Crystal record: GaY2BN4 (P3m1)

GaY2BN4 was built from GaAl2BN4 (P3m1; itself made from AlN by substitution) by replacing Al by Y.

The geometry is from PBEsol (VASP, 520 eV cutoff) under symmetry constraints. Single-point runs followed with the hybrid HSE06@PBE (GPAW) and r2SCAN (GPAW). Values from the machine-learned potential PET-OMat-S follow a separate relaxation.

Computing times, on virtual CPUs of a shared server
Method | k-points | One run
PBEsol (VASP) | 10×10×3 | not given
r2SCAN (GPAW) | 10×10×3 | 8.1 min on 4 CPUs
HSE06@PBE (GPAW) | 5×5×2 | 3.9 min on 2 CPUs
PET-OMat-S | n/a | under 1 s on 1 CPU
One run is the wall time to compute the 8-atom cell from scratch, at fixed geometry with those k-points, plus any analysis of its bands, orbitals and charges, which differs between methods.

A machine-learned potential finds that this structure, once disturbed, distorts and gains at least 396 meV per atom. The HSE06@PBE k-mesh misses a band edge, which was reached by a step of 0.10 eV along the PBEsol bands.

The crystal is trigonal (P3m1). Its primitive cell in POSCAR format:
GaY2BN4
1.0
3.4398 0 0
-1.7199 2.9789 0
0 0 10.5174
B N Y Ga
1 4 2 1
Direct
0 0 0.7683
0 0 0.4308
0.6667 0.3333 0.194
0 0 0.9034
0.6667 0.3333 0.7263
0.6667 0.3333 0.5111
0.6667 0.3333 0.9762
0 0 0.25

Ga has 4 N at 1.90 to 2.07 Å; B has 4 N at 1.42 to 2.03 Å.

Property | Method and value
Band gap (eV) | PBEsol gives 0.62, HSE06@PBE gives 1.66, r2SCAN gives 0.85
Formation energy (eV/atom) | PBEsol gives −0.699, PET-OMat-S gives −0.635
Volume per atom (Å³) | PBEsol gives 13.47, PET-OMat-S gives 14.07
Harmonic-mean electron mass (m_e) | PBEsol gives 0.159
Harmonic-mean hole mass (m_e) | PBEsol gives 1.30

In PBEsol the gap is indirect; the valence edge is mainly N p.

At 0 K, PET-OMat-S finds it unstable, with imaginary vibration at the zone centre (down to 361i cm⁻¹).